Relaxed structures: La2ScFeO6

In La2ScFeO6, every Sc atom was replaced by Ti, In or Bi. Each began in the structure of La2ScFeO6, and the atoms and the lattice relaxed within its symmetry.

La2ScFeO6 (R-3), spin-polarized, relaxed in PBEsol (VASP):
{"group": "R-3", "cell": {"a": 5.562, "c": 13.228}, "sites": [["Fe", "3a", 0, 0, 0], ["La", "6c", 0, 0, 0.2467], ["O", "18f", 0.0145, 0.4412, 0.748], ["Sc", "3b", 0, 0, 0.5]]}

La2BiFeO6 (R-3), spin-polarized, relaxed in PBEsol (VASP):
{"group": "R-3", "cell": {"a": 5.984, "c": 13.802}, "sites": [["Bi", "3b", 0, 0, 0.5], ["Fe", "3a", 0, 0, 0], ["La", "6c", 0, 0, 0.2311], ["O", "18f", 0.0359, 0.2904, 0.0861]]}
